InSn4 (Ccce)

This crystal was built from AuSn4 (Ccce) by replacing Au by In.

We optimised the atoms and lattice with plane-wave LDA in VASP, keeping the symmetry. For comparison we relaxed it with the machine-learned potential PET-MAD-S 1.6.

Computing times, on virtual CPUs of a shared server
Method | k-points | One run
LDA (VASP) | 5×5×5 | 2.5 min on 2 CPUs
TPSS (VASP) | 5×5×5 | 2.4 min on 8 CPUs
PET-MAD-S 1.6 | n/a | under 1 s on 1 CPU
One run is the wall time to compute the 10-atom cell from scratch, at fixed geometry with those k-points, plus any analysis of its bands, orbitals and charges, which differs between methods.

A machine-learned potential finds that this structure, once disturbed, distorts and gains at least 35 meV per atom. The density of states is a broadened average over interpolated bands, and can be 20% or more from the value at the Fermi level itself. LDA: This metal's phonons change too much with the k-mesh or smearing to give.

{"space_group": "Ccce (No. 68, origin choice 1)", "abc_angstrom": [6.443, 12.258, 6.791], "angles": [90, 90, 90], "sites": [["Sn", "16i", 0.1387, 0.3551, 0.1729], ["In", "4a", 0, 0, 0]]}

Property | LDA | PET-MAD-S 1.6
Formation energy (eV/atom) | 0.060 | 0.163
Volume per atom (Å³) | 26.81 | 28.56
Density of states at E_F (states/eV per atom) | 0.52 | n/a

It has no band gap in LDA, and the states at the Fermi level are mainly Sn p.

At 0 K, local-orbital vdW-DF-C09 in the program SIESTA finds a vibration that is very soft or unstable. In LDA it is unstable against its elements.